Crystal record: Zr2NbCN2 (P-3m1)

Zr2NbCN2 was derived from Zr2VCN2 (P-3m1; itself made from ZrN by substitution) by replacing V by Nb.

The geometry is from r2SCAN (our DFT code, 500 eV cutoff) under symmetry constraints. Values from PBEsol (our DFT code) follow a separate relaxation.

Computing times, on virtual CPUs of a shared Intel Xeon (Granite Rapids) server
Method | k-points | One run
r2SCAN (our DFT code) | 13×13×5 | 51 s on 1 CPU
PBEsol (our DFT code) | 13×13×5 | 48 s on 1 CPU
LAK (VASP) | 13×13×5 | not given
One run is the wall time to compute the 6-atom cell from scratch, at fixed geometry with those k-points, plus any analysis of its bands, orbitals and charges, which differs between methods.

The formation energy's elemental references include diamond-cubic C. The plasma energy is the unscreened one, from the bands' slopes on the Fermi surface, which was sampled on a fine grid of its own, and not on the k-mesh. It is not the plasmon's energy, which is shifted by transitions between bands. Among metals that have been measured, Drude fits to optical data mostly come within 10% of such values for simple and noble metals. They are up to about 40% lower for transition metals and their compounds, and lower still for strongly correlated ones. The mean over directions is a root mean square. The product ρλ of resistivity and mean free path follows from the Fermi surface alone, which was sampled on a fine grid of its own, and not on the k-mesh. It assumes one mean free path λ for all electrons, and gives neither ρ nor λ by itself. The smaller it is, the less resistivity a thin film's or wire's surfaces add. As a guide to real films it is rough: among metals that have been measured, fits to resistivity against thickness match it for some, and are larger for most, at times tenfold. The mean over directions is a harmonic one.

data_Zr2NbCN2
_symmetry_space_group_name_H-M 'P-3m1'
_symmetry_Int_Tables_number 164
_cell_length_a 3.237
_cell_length_b 3.237
_cell_length_c 7.871
_cell_angle_alpha 90
_cell_angle_beta 90
_cell_angle_gamma 120
loop_
_atom_site_label
_atom_site_fract_x
_atom_site_fract_y
_atom_site_fract_z
C1 0 0 0.5
N1 0.6667 0.3333 0.1566
Nb1 0 0 0
Zr1 0.3333 0.6667 0.3286

At 0 K, PBEsol finds no imaginary vibration at the zone centre, though the machine-learned potential SevenNet-0 finds it unstable, with imaginary vibration in a supercell of 24 atoms (down to 33i cm⁻¹).

Formation energy (eV/atom): r2SCAN gives −1.401, PBEsol gives −1.367
Volume per atom (Å³): r2SCAN gives 11.90, PBEsol gives 11.63
Drude plasma energy (mean over directions), in eV: r2SCAN gives 5.97, PBEsol gives 5.92
Resistivity times mean free path, ρλ (mean over directions), in 10⁻¹⁶ Ω m²: r2SCAN gives 10.5, PBEsol gives 10.4

It has no band gap in r2SCAN, and the states at the Fermi level are mainly Nb d and Zr d.